Cubic Sc2CrH6 from first principles

The starting structure is a calculated one from the Alexandria database (agm002340641).

We optimised the atoms and lattice with plane-wave HSE06 in our DFT code, keeping the symmetry. We then ran r2SCAN+rVV10 (VASP) on the result. For comparison we relaxed it with r2SCAN (our DFT code) and the machine-learned potential PET-OMat-S+D3(BJ).

Computing times, on virtual CPUs of a shared AMD EPYC server
Method | k-points | One run
HSE06 (our DFT code) | 7×7×7 | 31 s on 2 CPUs
HSE06 (VASP) | 4×4×4 | not given
r2SCAN (our DFT code) | 7×7×7 | 10 s on 1 CPU
r2SCAN+rVV10 (VASP) | 7×7×7 | not given
HISS (our DFT code) | 4×4×4 | 28 s on 1 CPU
PET-OMat-S+D3(BJ) | n/a | under 1 s on 1 CPU
PBEsol+DMFT (w2dynamics) | 14×14×14 | not given
One run is the wall time to compute the 9-atom cell from scratch, at fixed geometry with those k-points, plus any analysis of its bands, orbitals and charges, which differs between methods. Semilocal runs correct the energies, forces and stresses of HSE06 (VASP) and HISS (our DFT code) for a coarse k-mesh, and a single run's time leaves them out. DMFT's k-points and times are for primitive cells, which can have fewer atoms, and one run covers its bands and all the iterations of its loop.

The properties listed below are for a state with no moment on Cr.

Cubic, Fm-3m (No. 225), with a = 6.508 Å
H 24e (0, 0, 0.258)
Sc 8c (1/4, 1/4, 1/4)
Cr 4a (0, 0, 0)

Cr has 6 H at 1.68 Å.

Property | Method and value
Band gap (eV) | HSE06 gives 1.44, r2SCAN gives 0.75, r2SCAN+rVV10 gives 0.76
Formation energy (eV/atom) | HSE06 gives −0.506, r2SCAN gives −0.530, PET-OMat-S+D3(BJ) gives −0.575
Volume per atom (Å³) | HSE06 gives 7.66, r2SCAN gives 7.77, PET-OMat-S+D3(BJ) gives 7.54
Bulk modulus (GPa) | PET-OMat-S+D3(BJ) gives 108
Harmonic-mean electron mass (m_e) | r2SCAN gives 0.611, r2SCAN+rVV10 gives 0.599
Shear modulus (GPa) | PET-OMat-S+D3(BJ) gives 69
Debye temperature from elasticity (K) | PET-OMat-S+D3(BJ) gives 737
Highest TO phonon at Γ (cm⁻¹) | PET-OMat-S+D3(BJ) gives 1773

In HSE06 the gap is indirect; the valence edge is mainly Cr d; the conduction edge is mainly Sc d. The hybrid HISS in our DFT code disagrees on the band gap, giving 1.80 eV. Dynamical mean-field theory (PBEsol+DMFT in w2dynamics; U = 4.5 eV and J = 0.7 eV on Cr d) describes the paramagnet at 600 K. Such results depend on U and J, and a gap is typically 0.6 eV off. The paramagnet is an insulator, whose states are 71% Cr d just below the gap and 9% just above. It has a gap of about 0.5 eV and no large unscreened d moment.

At 0 K, PBEsol in our DFT code finds no imaginary vibration at the zone centre.